Relaxed structures: CsRbAuP

In CsRbAuP, one Rb atom in 8 was replaced by K or Ba. All runs used one cell of 32 atoms, in which the atoms and the lattice relaxed.

CsRbAuP (P21/m), relaxed in r2SCAN+rVV10:
{"group": "P2_1/m", "cell": {"a": 6.334, "b": 6.405, "c": 6.679, "beta": 108.69}, "sites": [["Au", "2a", 0, 0, 0], ["Cs", "2e", 0.4563, 0.75, 0.826], ["P", "2e", 0.2131, 0.75, 0.2517], ["Rb", "2e", 0.1931, 0.25, 0.5039]]}

CsRbAuP (P21/m), relaxed in HSE06:
{"group": "P2_1/m", "cell": {"a": 6.448, "b": 6.644, "c": 6.693, "beta": 109.1}, "sites": [["Au", "2a", 0, 0, 0], ["Cs", "2e", 0.4604, 0.75, 0.8245], ["P", "2e", 0.2093, 0.75, 0.2419], ["Rb", "2e", 0.1902, 0.25, 0.5082]]}

K substituting for Rb in CsRbAuP (P21/m), 1 in 8, relaxed in r2SCAN:
32
Lattice="-4.5871 6.561 -6.0293 4.5871 6.561 6.0293 8.894 0 -5.9301" pbc="T T T"
Cs 4.265 4.921 -8.672
P 7.662 4.921 -7.209
P 7.668 11.482 -7.155
P 0.844 4.921 -7.127
Rb 5.963 8.217 -7.127
Au 2.146 3.275 -5.966
Au -4.566 6.559 -6.018
Au 2.146 6.567 -5.966
K -1.713 4.921 -4.839
Rb 5.108 4.921 -4.806
P 3.409 8.209 -4.751
Rb 5.104 11.482 -4.772
Cs 0.025 8.18 -3.286
Cs 6.758 1.657 -3.212
Cs 6.758 8.184 -3.212
Cs 2.14 4.921 -2.721
Cs 8.892 4.921 -2.669
Cs 2.124 11.482 -2.712
P 5.512 4.921 -1.205
Rb 3.781 1.624 -1.137
Rb 3.781 8.217 -1.137
Rb 10.55 8.185 -1.098
Au 0.003 3.282 -0.023
Au 6.749 3.284 0.041
Au 0.003 6.56 -0.023
Au 6.749 6.557 0.041
Au 0.021 9.844 0.011
P 1.235 1.654 1.248
Rb 2.966 4.921 1.182
P 1.235 8.188 1.248
P 7.997 8.194 1.278
Cs 4.612 8.223 2.744

K substituting for Rb in CsRbAuP (P21/m), 1 in 8, relaxed in PBEsol:
32
Lattice="-4.5249 6.3877 -6.0488 4.5249 6.3877 6.0488 8.6986 0 -5.8924" pbc="T T T"
Cs 4.183 4.791 -8.686
P 0.82 4.791 -7.196
P 7.503 4.791 -7.224
P 7.505 11.179 -7.189
Rb 5.761 7.996 -7.076
Au 2.079 3.188 -5.956
Au -4.507 6.384 -6.041
Au 2.079 6.394 -5.956
K -1.639 4.791 -4.884
Rb 5.042 4.791 -4.807
Rb 5.036 11.179 -4.784
P 3.305 7.992 -4.673
Cs -0.022 7.963 -3.254
Cs 6.582 1.609 -3.156
Cs 6.582 7.973 -3.156
Cs 2.12 4.791 -2.736
Cs 8.741 4.791 -2.662
Cs 2.105 11.179 -2.733
P 5.419 4.791 -1.241
Rb 3.654 1.584 -1.092
Rb 3.654 7.998 -1.092
Rb 10.286 7.974 -1.027
Au 0.005 3.192 -0.019
Au 0.005 6.39 -0.019
Au 0.018 9.585 0.008
Au 6.62 3.197 0.071
Au 6.62 6.385 0.071
Rb 2.966 4.791 1.169
P 1.2 1.605 1.313
P 1.2 7.976 1.313
P 7.83 7.977 1.376
Cs 4.503 8.006 2.794

K substituting for Rb in CsRbAuP (P21/m), 1 in 8, relaxed in r2SCAN+rVV10:
32
Lattice="-4.5851 6.3892 -6.0367 4.5851 6.3892 6.0367 8.7918 0 -5.8626" pbc="T T T"
Cs 4.2 4.792 -8.622
P 7.56 4.792 -7.182
P 0.79 4.792 -7.143
Rb 5.85 7.996 -7.068
P 7.553 11.181 -7.145
Au -4.571 6.383 -6.031
Au 2.099 3.188 -5.936
Au 2.099 6.396 -5.936
K -1.712 4.792 -4.836
Rb 5.071 4.792 -4.765
P 3.366 7.994 -4.672
Rb 5.064 11.181 -4.736
Cs -0.011 7.967 -3.277
Cs 6.67 1.608 -3.164
Cs 6.67 7.976 -3.164
Cs 2.129 4.792 -2.701
Cs 2.112 11.181 -2.693
Cs 8.823 4.792 -2.614
P 5.455 4.792 -1.212
Rb 3.723 1.587 -1.105
Rb 3.723 7.997 -1.105
Rb 10.436 7.977 -1.032
Au 0.006 3.19 -0.021
Au 0.006 6.393 -0.021
Au 0.014 9.59 0.006
Au 6.699 3.198 0.08
Au 6.699 6.385 0.08
Rb 2.971 4.792 1.19
P 1.239 1.6 1.293
P 1.239 7.984 1.293
P 7.951 7.979 1.365
Cs 4.574 8.006 2.76

K substituting for Rb in CsRbAuP (P21/m), 1 in 8, relaxed in HSE06:
32
Lattice="-4.5458 6.6295 -6.1063 4.5458 6.6295 6.1063 8.8303 0 -6.0183" pbc="T T T"
Cs 4.281 4.972 -8.829
P 0.898 4.972 -7.258
P 7.654 4.972 -7.338
P 7.669 11.602 -7.277
Rb 5.857 8.302 -7.203
Au -4.521 6.631 -6.094
Au 2.131 3.31 -6.044
Au 2.131 6.635 -6.044
K -1.612 4.972 -4.937
Rb 5.137 4.972 -4.897
Rb 5.125 11.602 -4.871
P 3.333 8.295 -4.791
Cs -0.012 8.263 -3.3
Cs 6.669 1.673 -3.232
Cs 6.669 8.271 -3.232
Cs 2.163 4.972 -2.785
Cs 2.148 11.602 -2.777
Cs 8.868 4.972 -2.744
P 5.525 4.972 -1.253
Rb 3.689 1.638 -1.13
Rb 3.689 8.307 -1.13
Rb 10.402 8.271 -1.096
Au 0 3.32 -0.023
Au 6.696 3.318 0.035
Au 0 6.625 -0.023
Au 6.696 6.626 0.035
Au 0.024 9.943 0.013
Rb 3.009 4.972 1.17
P 1.173 1.679 1.287
P 1.173 8.266 1.287
P 7.879 8.279 1.315
Cs 4.534 8.311 2.806

Ba substituting for Rb in CsRbAuP (P21/m), 1 in 8, relaxed in r2SCAN:
32
Lattice="-4.6792 6.4519 -6.0041 4.6792 6.4519 6.0041 9.0051 0 -5.8491" pbc="T T T"
Cs 4.121 4.839 -8.364
Rb 6.048 8.083 -7.106
P 7.619 11.291 -7.132
P 7.857 4.839 -7.03
P 0.604 4.839 -6.936
Au 2.218 9.658 -5.974
Au 2.043 3.238 -5.853
Au 2.043 6.44 -5.853
Au 8.994 9.801 -5.825
Au 8.994 12.781 -5.825
P -3.314 7.895 -4.799
P 3.475 8.017 -4.754
Ba -1.853 4.839 -4.66
Rb 5.157 4.839 -4.702
Rb 5.117 11.291 -4.722
Cs 6.886 1.626 -3.253
Cs 0.052 8.12 -3.278
Cs 6.886 8.052 -3.253
Cs 9.001 4.839 -2.652
Cs 2.117 11.291 -2.685
Cs 2.194 4.839 -2.627
Rb 3.889 1.667 -1.19
P 5.615 4.839 -1.174
Rb 3.889 8.011 -1.19
Rb 10.727 8.047 -1.101
Au 0.092 3.108 -0.026
Au 6.897 6.472 0.03
Au 0.092 6.57 -0.026
Rb 3.011 4.839 1.183
P 1.366 8.235 1.205
P 8.155 8.113 1.25
Cs 4.731 8.01 2.726

Ba substituting for Rb in CsRbAuP (P21/m), 1 in 8, relaxed in PBEsol:
32
Lattice="-4.6208 6.2895 -6.0042 4.6208 6.2895 6.0042 8.8125 0 -5.7868" pbc="T T T"
Cs 4.016 4.717 -8.333
P 7.472 11.007 -7.121
P 0.569 4.717 -6.952
P 7.676 4.717 -7.025
Rb 5.867 7.876 -7.031
Au 2.147 9.421 -5.942
Au 1.987 3.151 -5.821
Au 1.987 6.283 -5.821
Au 8.804 9.541 -5.766
Au 8.804 12.472 -5.766
Ba -1.829 4.717 -4.667
Rb 5.074 4.717 -4.687
P -3.281 7.709 -4.744
P 3.385 7.83 -4.662
Rb 5.045 11.007 -4.7
Cs 0.014 7.904 -3.253
Cs 6.724 1.593 -3.192
Cs 6.724 7.841 -3.192
Cs 2.096 11.007 -2.674
Cs 2.158 4.717 -2.63
Cs 8.856 4.717 -2.609
P 5.514 4.717 -1.211
Rb 3.777 1.621 -1.149
Rb 3.777 7.813 -1.149
Rb 10.487 7.848 -1.027
Au 0.079 3.034 -0.025
Au 0.079 6.4 -0.025
Au 6.767 6.302 0.062
Rb 3.003 4.717 1.165
P 8.006 7.894 1.342
P 1.34 8.015 1.26
Cs 4.635 7.82 2.751

Ba substituting for Rb in CsRbAuP (P21/m), 1 in 8, relaxed in r2SCAN+rVV10:
32
Lattice="-4.6509 6.3073 -6.0237 4.6509 6.3073 6.0237 8.8555 0 -5.7942" pbc="T T T"
Cs 4.051 4.73 -8.352
P 7.697 4.73 -7.061
P 7.511 11.038 -7.112
P 0.575 4.73 -6.995
Rb 5.894 7.903 -7.045
Au 2.154 9.447 -5.955
Au 1.988 3.161 -5.838
Au 1.988 6.3 -5.838
Au 8.853 9.557 -5.768
Au 8.853 12.518 -5.768
P -3.307 7.755 -4.756
Ba -1.814 4.73 -4.682
Rb 5.106 4.73 -4.7
P 3.4 7.848 -4.673
Rb 5.067 11.038 -4.691
Cs 0.011 7.934 -3.261
Cs 6.751 1.585 -3.192
Cs 6.751 7.876 -3.192
Cs 2.099 11.038 -2.681
Cs 2.179 4.73 -2.629
Cs 8.901 4.73 -2.602
Rb 3.79 1.635 -1.154
P 5.536 4.73 -1.2
Rb 3.79 7.826 -1.154
Rb 10.544 7.866 -1.021
Au 0.074 3.056 -0.034
Au 0.074 6.405 -0.034
Au 6.804 6.322 0.069
Rb 3.015 4.73 1.183
P 1.344 8.013 1.268
P 8.05 7.921 1.351
Cs 4.662 7.834 2.762

Ba substituting for Rb in CsRbAuP (P21/m), 1 in 8, relaxed in HSE06:
32
Lattice="-4.6815 6.5122 -6.0337 4.6815 6.5122 6.0337 9.0071 0 -5.8761" pbc="T T T"
Cs 4.055 4.884 -8.427
P 7.64 11.396 -7.173
P 7.915 4.884 -7.086
Rb 6.029 8.152 -7.136
P 0.595 4.884 -6.921
Au 2.216 9.751 -6.006
Au 2.038 3.26 -5.873
Au 2.038 6.508 -5.873
Au 8.985 9.887 -5.865
Au 8.985 12.906 -5.865
Rb 5.193 4.884 -4.754
P -3.348 7.956 -4.812
P 3.459 8.1 -4.777
Rb 5.133 11.396 -4.753
Ba -1.865 4.884 -4.669
Cs 6.867 1.679 -3.262
Cs 6.867 8.089 -3.262
Cs 0.053 8.174 -3.283
Cs 2.232 4.884 -2.662
Cs 2.125 11.396 -2.701
Cs 9.043 4.884 -2.65
Rb 3.855 1.665 -1.19
P 5.652 4.884 -1.204
Rb 3.855 8.104 -1.19
Rb 10.71 8.129 -1.102
Au 0.12 3.152 -0.015
Au 6.898 6.53 0.027
Au 0.12 6.616 -0.015
Rb 3.077 4.884 1.184
P 1.334 8.325 1.221
P 8.14 8.18 1.257
Cs 4.734 8.106 2.751
